Cr4TiSe8 (P-3m1)

The starting structure is a calculated one, made by putting other elements into a structure from the Materials Project or the Crystallography Open Database and relaxing it with the learned potential PET-OMat.

We optimised the atoms and lattice with plane-wave PBEsol in Quantum ESPRESSO, keeping the symmetry. We then ran the hybrid HSE06 (VASP) on the result. For comparison we relaxed it with the machine-learned potential SevenNet-l3i5.

Computing times, on virtual CPUs of a shared Intel Xeon server
Method | k-points | One run
PBEsol (Quantum ESPRESSO) | 5×5×5 | 5.4 min on 8 CPUs
r2SCAN (VASP) | 5×5×5 | not given
mBEEF (VASP) | 5×5×5 | not given
HSE06 (VASP) | 3×3×3 | not given
SevenNet-l3i5 | n/a | under 1 s on 1 CPU
PBEsol+DMFT (w2dynamics) | 6×6×6 | not given
One run is the wall time to compute the 13-atom cell from scratch, at fixed geometry with those k-points, plus any analysis of its bands, orbitals and charges, which differs between methods. DMFT's k-points and times are for primitive cells, which can have fewer atoms, and one run covers its bands and all the iterations of its loop.

Bulk Cr4TiSe8 was computed with parallel spins. At its relaxed geometry under PBEsol, the lower of two antiparallel starts ends within 15 meV per magnetic atom, so the true order is left open.

Property | PBEsol | HSE06 | SevenNet-l3i5
Formation energy (eV/atom) | −0.621 | n/a | −0.672
Spin moment per atom (μB) | 0.82 | 0.89 | n/a
Volume per atom (Å³) | 18.87 | n/a | 20.70
Bulk modulus (GPa) | n/a | n/a | 48

It has no band gap in PBEsol, and the states at the Fermi level are mainly Cr d and Se p. Dynamical mean-field theory (PBEsol+DMFT in w2dynamics; U = 4.5 eV and J = 0.7 eV on Cr d; U = 3.7 eV and J = 0.57 eV on Ti d; a static U of 3 eV on Se p) describes the paramagnet at 600 K. Such results depend on U and J, and some true Mott insulators stay metals. The paramagnet is a bad metal, in which d electrons of Cr scatter too strongly to form quasiparticles, so it has no mass enhancement. It has unscreened d moments of up to 3.0 μB.

At 0 K, SevenNet-l3i5 finds it unstable, with imaginary vibration at the zone centre (down to 55i cm⁻¹).

The crystal is trigonal (P-3m1). Its primitive cell in extended XYZ format, in Å:
13
Lattice="7.0612 0 0 -3.5306 6.1151 0 0 0 5.6807" pbc="T T T"
Ti 0 0 2.84
Cr 0 0 0
Cr 3.531 0 2.84
Cr -1.765 3.058 2.84
Cr 1.765 3.058 2.84
Se 0 4.077 1.475
Se 3.531 2.038 4.206
Se -1.71 5.064 4.33
Se 5.24 1.051 1.351
Se 0 2.102 4.33
Se 3.531 4.013 1.351
Se 1.71 5.064 4.33
Se 1.821 1.051 1.351